Cubic TaOsBi from first principles

This crystal was built from TaOsSb (F-43m) by replacing Sb by Bi.

We optimised the atoms and lattice with plane-wave r2SCAN in VASP, keeping the symmetry. We then ran the hybrid HSE06 (VASP) and RPA@r2SCAN (VASP) on the result. For comparison we relaxed it with PBEsol (VASP).

Computing times, on virtual CPUs of a shared Intel Xeon server
Method | k-points | One run
r2SCAN (VASP) | 11×11×11 | not given
r2SCAN (GPAW) | 11×11×11 | 96 s on 2 CPUs
PBEsol (VASP) | 11×11×11 | not given
mTASK (VASP) | 11×11×11 | not given
MS2 (GPAW) | 11×11×11 | 91 s on 2 CPUs
HSE06 (VASP) | 10×10×10 | not given
RPA@r2SCAN (VASP) | n/a | not given
One run is the wall time to compute the 3-atom cell from scratch, at fixed geometry with those k-points, plus any analysis of its bands, orbitals and charges, which differs between methods. HSE06 (VASP) takes its exact exchange from every second k-point along each axis. The RPA's time for a cell covers about twenty starts of its program, on the primitive cell and several k-meshes, which count as one run.

Spin-orbit coupling is left out of the properties listed below, though the crystal holds Bi and Os. The RPA's numerical error is about 5 meV per atom in a crystal with a clear gap and 15 in one without, or at times three times that, so it doesn't resolve smaller differences. The density of states is a broadened average over interpolated bands, and can be 20% or more from the value at the Fermi level itself.

data_TaOsBi
_symmetry_space_group_name_H-M 'F-43m'
_symmetry_Int_Tables_number 216
_cell_length_a 6.313
_cell_length_b 6.313
_cell_length_c 6.313
_cell_angle_alpha 90
_cell_angle_beta 90
_cell_angle_gamma 90
loop_
_atom_site_label
_atom_site_fract_x
_atom_site_fract_y
_atom_site_fract_z
Bi1 0 0 0.5
Ta1 0 0 0
Os1 0.25 0.25 0.25

Property | Method and value
Band gap (eV) | r2SCAN gives 0.03, HSE06 gives 0.44, PBEsol gives 0.00
Formation energy (eV/atom) | r2SCAN gives 0.072, PBEsol gives 0.169, RPA@r2SCAN gives 0.102
Volume per atom (Å³) | r2SCAN gives 20.96, PBEsol gives 20.65
Bulk modulus (GPa) | PBEsol gives 186
Density of states at E_F (states/eV per atom) | PBEsol gives 0.07
Shear modulus (GPa) | PBEsol gives 60
Debye temperature from elasticity (K) | PBEsol gives 240
Highest phonon at Γ (cm⁻¹) | PBEsol gives 176

In GPAW, r2SCAN gives a band gap of 0.21 eV.

At 0 K, PBEsol finds no imaginary vibration at the zone centre. In r2SCAN it is unstable against its elements.